Relaxed structures: Ca2Cu3AlSn4

In Ca2Cu3AlSn4, a fraction x of the Al atoms was replaced by In. Every composition used one cell of 20 atoms with 2 of these sites, and the atoms and the lattice relaxed.

Ca2Cu3AlSn4 (P-4m2), relaxed in r2SCAN (VASP):
{"group": "P-4m2", "cell": {"a": 4.329, "c": 11.545}, "sites": [["Al", "1b", 0.5, 0.5, 0], ["Ca", "2g", 0, 0.5, 0.7432], ["Cu", "1a", 0, 0, 0], ["Cu", "2g", 0, 0.5, 0.3618], ["Sn", "1c", 0.5, 0.5, 0.5], ["Sn", "1d", 0, 0, 0.5], ["Sn", "2g", 0, 0.5, 0.1423]]}

Ca2Cu3AlSn4 (P-4m2), relaxed in PBEsol (GPAW):
{"group": "P-4m2", "cell": {"a": 4.292, "c": 11.485}, "sites": [["Al", "1b", 0.5, 0.5, 0], ["Ca", "2g", 0, 0.5, 0.7435], ["Cu", "1a", 0, 0, 0], ["Cu", "2g", 0, 0.5, 0.3618], ["Sn", "1c", 0.5, 0.5, 0.5], ["Sn", "1d", 0, 0, 0.5], ["Sn", "2g", 0, 0.5, 0.1432]]}

Ca2Cu3AlSn4 (P-4m2), relaxed in SG4 (VASP):
{"group": "P-4m2", "cell": {"a": 4.291, "c": 11.5}, "sites": [["Al", "1b", 0.5, 0.5, 0], ["Ca", "2g", 0, 0.5, 0.7437], ["Cu", "1a", 0, 0, 0], ["Cu", "2g", 0, 0.5, 0.3618], ["Sn", "1c", 0.5, 0.5, 0.5], ["Sn", "1d", 0, 0, 0.5], ["Sn", "2g", 0, 0.5, 0.1432]]}

Ca4Cu6AlInSn8 (I-42m), relaxed in PBEsol (GPAW):
{"group": "I-42m", "cell": {"a": 6.106, "c": 23.089}, "sites": [["Al", "2b", 0, 0, 0.5], ["Ca", "8i", 0.2452, 0.2452, 0.8705], ["Cu", "4c", 0, 0.5, 0], ["Cu", "8i", 0.249, 0.249, 0.682], ["In", "2a", 0, 0, 0], ["Sn", "4d", 0, 0.5, 0.25], ["Sn", "4e", 0, 0, 0.2498], ["Sn", "8i", 0.2408, 0.2408, 0.5735]]}

Ca4Cu6AlInSn8 (I-42m), relaxed in SG4 (VASP):
{"group": "I-42m", "cell": {"a": 6.105, "c": 23.135}, "sites": [["Al", "2b", 0, 0, 0.5], ["Ca", "8i", 0.2451, 0.2451, 0.8705], ["Cu", "4c", 0, 0.5, 0], ["Cu", "8i", 0.2488, 0.2488, 0.682], ["In", "2a", 0, 0, 0], ["Sn", "4d", 0, 0.5, 0.25], ["Sn", "4e", 0, 0, 0.2497], ["Sn", "8i", 0.2405, 0.2405, 0.5736]]}

Ca2Cu3InSn4 (P-4m2), relaxed in r2SCAN (VASP):
{"group": "P-4m2", "cell": {"a": 4.386, "c": 11.695}, "sites": [["Ca", "2g", 0, 0.5, 0.7379], ["Cu", "1a", 0, 0, 0], ["Cu", "2g", 0, 0.5, 0.3669], ["In", "1b", 0.5, 0.5, 0], ["Sn", "1c", 0.5, 0.5, 0.5], ["Sn", "1d", 0, 0, 0.5], ["Sn", "2g", 0, 0.5, 0.1511]]}

Ca2Cu3InSn4 (P-4m2), relaxed in PBEsol (GPAW):
{"group": "P-4m2", "cell": {"a": 4.343, "c": 11.614}, "sites": [["Ca", "2g", 0, 0.5, 0.7386], ["Cu", "1a", 0, 0, 0], ["Cu", "2g", 0, 0.5, 0.3666], ["In", "1b", 0.5, 0.5, 0], ["Sn", "1c", 0.5, 0.5, 0.5], ["Sn", "1d", 0, 0, 0.5], ["Sn", "2g", 0, 0.5, 0.1512]]}

Ca2Cu3InSn4 (P-4m2), relaxed in SG4 (VASP):
{"group": "P-4m2", "cell": {"a": 4.343, "c": 11.643}, "sites": [["Ca", "2g", 0, 0.5, 0.7384], ["Cu", "1a", 0, 0, 0], ["Cu", "2g", 0, 0.5, 0.3666], ["In", "1b", 0.5, 0.5, 0], ["Sn", "1c", 0.5, 0.5, 0.5], ["Sn", "1d", 0, 0, 0.5], ["Sn", "2g", 0, 0.5, 0.1515]]}
